Relaxed structures: La2Pt2SbP

Films of La2Pt2SbP with (11-20) faces were cut to different thicknesses. Each has the bulk's composition, and bare surfaces. The in-plane lattice was held at the bulk's, and all atoms relaxed.

La2Pt2SbP (P3m1), relaxed in PBEsol:
{"group": "P3m1", "cell": {"a": 4.38, "c": 8.205}, "sites": [["La", "1b", "1/3", "2/3", 0.4694], ["La", "1b", "1/3", "2/3", 0.9996], ["P", "1a", 0, 0, 0.2348], ["Pt", "1a", 0, 0, 0.706], ["Pt", "1c", "2/3", "1/3", 0.2251], ["Sb", "1c", "2/3", "1/3", 0.7486]]}

The (11-20) surface of La2Pt2SbP (P3m1), 4.4 Å film, relaxed in r2SCAN:
12
Lattice="8.3679 0 0 0 7.6454 0 0 0 15.1907" pbc="T T F"
Sb 1.581 0.683 5.752
La 0.079 4.004 6.291
Pt 7.373 1.074 6.654
P 6.389 6.414 6.901
La 4.35 4.435 7.383
Pt 2.123 6.326 7.52
Pt 2.123 2.503 7.671
La 4.35 0.612 7.808
P 6.389 2.591 8.29
Pt 7.373 4.896 8.537
La 0.079 0.182 8.9
Sb 1.581 4.506 9.438

The (11-20) surface of La2Pt2SbP (P3m1), 4.4 Å film, relaxed in PBEsol:
12
Lattice="8.2057 0 0 0 7.5867 0 0 0 15.1907" pbc="T T F"
Sb 1.557 0.695 5.751
La 0.095 3.984 6.299
Pt 7.209 1.07 6.655
P 6.276 6.37 6.877
La 4.263 4.386 7.344
Pt 2.07 6.255 7.474
Pt 2.07 2.462 7.717
La 4.263 0.592 7.847
P 6.276 2.577 8.313
Pt 7.209 4.863 8.536
La 0.095 0.191 8.892
Sb 1.557 4.488 9.44

The (11-20) surface of La2Pt2SbP (P3m1), 6.6 Å film, relaxed in r2SCAN:
18
Lattice="8.3679 0 0 0 7.6454 0 0 0 17.3814" pbc="T T F"
Sb 2.38 1.464 6.096
La 8.32 3.722 6.621
La 4.377 4.107 6.57
P 6.564 6.265 6.578
Pt 2.347 6.529 6.722
Pt 6.415 1.074 6.958
La 4.323 0.021 8.691
Pt 2.225 2.26 8.691
P 6.485 2.683 8.691
Sb 2.112 4.857 8.691
Pt 6.305 5.071 8.691
La 0.167 7.594 8.691
Pt 6.415 1.074 10.423
Pt 2.347 6.529 10.659
La 8.32 3.722 10.761
La 4.377 4.107 10.811
P 6.564 6.265 10.803
Sb 2.38 1.464 11.286

The (11-20) surface of La2Pt2SbP (P3m1), 6.6 Å film, relaxed in PBEsol:
18
Lattice="8.2057 0 0 0 7.5867 0 0 0 17.3814" pbc="T T F"
Sb 2.373 1.436 6.115
La 8.165 3.695 6.635
La 4.305 4.063 6.591
P 6.456 6.241 6.589
Pt 2.271 6.456 6.716
Pt 6.248 1.092 6.952
Pt 2.182 2.233 8.691
P 6.359 2.672 8.691
Sb 2.068 4.815 8.691
Pt 6.194 5.06 8.691
La 0.155 7.543 8.691
La 4.232 7.578 8.691
Pt 6.248 1.092 10.43
La 8.165 3.695 10.747
Pt 2.271 6.456 10.666
La 4.305 4.063 10.791
P 6.456 6.241 10.792
Sb 2.373 1.436 11.266

The (11-20) surface of La2Pt2SbP (P3m1), 8.8 Å film, relaxed in r2SCAN:
24
Lattice="8.3679 0 0 0 7.6454 0 0 0 19.5721" pbc="T T F"
Sb 2.258 1.43 5.896
P 6.44 6.241 6.642
La 0.052 3.875 6.718
La 4.454 3.882 6.718
Pt 2.258 6.591 6.726
Pt 6.438 1.147 6.876
Pt 2.254 2.395 8.431
La 0.115 7.622 8.527
La 4.394 7.623 8.53
P 6.437 2.636 8.755
Sb 2.251 5.004 8.794
Pt 6.438 5.072 8.843
Pt 6.438 1.249 10.729
Sb 2.251 1.182 10.778
P 6.437 6.459 10.817
La 0.115 3.799 11.045
La 4.394 3.8 11.042
Pt 2.254 6.218 11.141
Pt 6.438 4.97 12.696
Pt 2.258 2.768 12.846
La 0.052 0.052 12.854
La 4.454 0.059 12.854
P 6.44 2.418 12.93
Sb 2.258 5.253 13.676

The (11-20) surface of La2Pt2SbP (P3m1), 8.8 Å film, relaxed in PBEsol:
24
Lattice="8.2057 0 0 0 7.5867 0 0 0 19.5721" pbc="T T F"
Sb 2.245 1.391 5.908
La 0.048 3.835 6.743
La 4.364 3.866 6.738
P 6.323 6.211 6.657
Pt 2.215 6.512 6.741
Pt 6.297 1.15 6.874
Pt 2.207 2.381 8.413
La 0.106 7.562 8.54
La 4.311 7.564 8.546
P 6.324 2.62 8.761
Sb 2.201 4.969 8.821
Pt 6.301 5.046 8.842
Pt 6.301 1.252 10.73
Sb 2.201 1.175 10.751
P 6.324 6.414 10.811
La 0.106 3.768 11.032
La 4.311 3.77 11.026
Pt 2.207 6.174 11.159
Pt 6.297 4.944 12.698
La 0.048 0.042 12.829
La 4.364 0.072 12.835
Pt 2.215 2.719 12.831
P 6.323 2.418 12.915
Sb 2.245 5.185 13.664
